Relaxed structures: YNbO4

Hydrostatic pressure was applied to YNbO4. The atoms and the lattice relaxed at each pressure.

YNbO4 (P-4m2), at 3 GPa, relaxed in PBEsol (Quantum ESPRESSO):
{"group": "P-4m2", "cell": {"a": 3.542, "c": 5.306}, "sites": [["Nb", "1a", 0, 0, 0], ["O", "2g", 0, 0.5, 0.2668], ["O", "2g", 0, 0.5, 0.8197], ["Y", "1c", 0.5, 0.5, 0.5]]}

YNbO4 (P-4m2), at 6 GPa, relaxed in PBEsol (Quantum ESPRESSO):
{"group": "P-4m2", "cell": {"a": 3.528, "c": 5.267}, "sites": [["Nb", "1a", 0, 0, 0], ["O", "2g", 0, 0.5, 0.2644], ["O", "2g", 0, 0.5, 0.816], ["Y", "1c", 0.5, 0.5, 0.5]]}

YNbO4 (P-4m2), at 12 GPa, relaxed in PBEsol (Quantum ESPRESSO):
{"group": "P-4m2", "cell": {"a": 3.503, "c": 5.201}, "sites": [["Nb", "1a", 0, 0, 0], ["O", "2g", 0, 0.5, 0.2601], ["O", "2g", 0, 0.5, 0.8095], ["Y", "1c", 0.5, 0.5, 0.5]]}
